Crystal record: FeCoS2 (Imm2)

This crystal was modelled from FeCoTe2 (Imm2; itself made from FeTe by substitution) by replacing Te by S.

VASP relaxed the cell in PBEsol, with PBE PAW potentials (S, Fe, Co), a 450 eV cutoff, Gaussian smearing of 0.1 eV. That geometry also served for r2SCAN (our DFT code). A copy was also relaxed with the machine-learned potential MACE-MPA-0.

Computing times, on virtual CPUs of a shared Intel Xeon (Granite Rapids) server
Method | k-points | One run
PBEsol (VASP) | 11×11×11 | not given
r2SCAN (our DFT code) | 11×11×11 | 3.8 min on 2 CPUs
MACE-MPA-0 | n/a | under 1 s on 1 CPU
One run is the wall time to compute the 8-atom cell from scratch, at fixed geometry with those k-points, plus any analysis of its bands, orbitals and charges, which differs between methods.

A machine-learned potential finds that this structure, once disturbed, distorts and gains at least 95 meV per atom. The density of states is a broadened average over interpolated bands, and can be 20% or more from the value at the Fermi level itself. The properties listed below are for a state with no moment on Co or Fe. The formation energy's elemental references include the S8 molecule.

The crystal is orthorhombic (Imm2). Its primitive cell in extended XYZ format, in Å:
8
Lattice="1.6459 -5.0159 2.8576 -1.6459 5.0159 2.8576 -1.6459 -5.0159 -2.8576" pbc="T T T"
Fe -1.646 -3.758 2.846
Fe -1.646 3.758 2.846
Co 0 -3.775 0.013
Co 0 -6.257 0.013
S -1.646 -2.501 -0.955
S 0 0 3.824
S 0 -2.515 1.903
S -1.646 0 0.941

Property | PBEsol | MACE-MPA-0 | r2SCAN
Formation energy (eV/atom) | −0.429 | −0.253 | n/a
Volume per atom (Å³) | 11.80 | 12.56 | n/a
Density of states at E_F (states/eV per atom) | 0.76 | n/a | 0.60

It has no band gap in PBEsol, and the states at the Fermi level are mainly Fe d and Co d.

At 0 K, MACE-MPA-0 finds it unstable, with imaginary vibration at the zone centre (down to 97i cm⁻¹).